Computed properties of Mg5B3O9F (Cm)

Mg5B3O9F was derived from Ca5B3O9F (Cm) by replacing Ca by Mg.

Method
We optimised the atoms and lattice with plane-wave r2SCAN in VASP, keeping the symmetry. We then ran the hybrid HSE06 (VASP) on the result. For comparison we relaxed it with PBEsol (VASP).

Computing times, on virtual CPUs of a shared Intel Xeon server
Method | k-points | One run
r2SCAN (VASP) | 3×3×7 | not given
r2SCAN (GPAW) | 3×3×7 | 13 min on 8 CPUs
PBEsol (VASP) | 3×3×7 | not given
mBJ (VASP) | 3×3×7 | not given
HSE06 (VASP) | 2×2×4 | not given
HSE06+BSE (VASP) | 3×3×6 | not given
One run is the wall time to compute the 18-atom cell from scratch, at fixed geometry with those k-points, plus any analysis of its bands, orbitals and charges, which differs between methods. The time of a method with +BSE in its name includes its semilocal bands and screening, but not the run whose gap it borrows.

Structure
{"space_group": "Cm (No. 8)", "abc_angstrom": [7.473, 15.484, 3.051], "angles": [90, 99.14, 90], "sites": [["B", "2a", 0.6478, 0, 0.3242], ["B", "4b", 0.0803, 0.1969, 0.9558], ["O", "2a", 0.8317, 0, 0.4171], ["O", "4b", 0.4275, 0.3536, 0.9236], ["O", "4b", 0.2446, 0.1676, 0.1682], ["O", "4b", 0.0773, 0.2791, 0.7792], ["O", "4b", 0.0547, 0.4233, 0.277], ["F", "2a", 0.201, 0, 0.6159], ["Mg", "2a", 0.0005, 0, 0.9892], ["Mg", "4b", 0.3927, 0.1217, 0.7151], ["Mg", "4b", 0.2494, 0.3275, 0.3549]]}

Properties
Band gap (eV): r2SCAN gives 5.12, HSE06 gives 6.21, PBEsol gives 4.25
Formation energy (eV/atom): r2SCAN gives −2.975, PBEsol gives −2.786
Volume per atom (Å³): r2SCAN gives 9.68, PBEsol gives 9.74
Harmonic-mean electron mass (m_e): r2SCAN gives 0.472, PBEsol gives 0.460
Harmonic-mean hole mass (m_e): r2SCAN gives 3.84

In r2SCAN the gap is direct; the valence edge is mainly O p; the conduction edge is mainly O s and Mg s. Excitons were added by the Bethe-Salpeter equation (HSE06+BSE, in VASP), on PBEsol bands moved rigidly to the gap of HSE06. The equation's k-mesh and limited bands can put its refractive index 5% off, or 10% near the absorption edge. HSE06's gap is often 1 to 3 eV too narrow in a wide-gap crystal, and about 1 eV in a thin film, which puts the excitons too low by as much, and an index up to 15% too high. In HSE06+BSE, the mean refractive index at 589 nm is 1.72.

Stability
At 0 K, the machine-learned potential SevenNet-l3i5+D3(BJ) finds it unstable, with imaginary vibration at the zone centre (down to 65i cm⁻¹).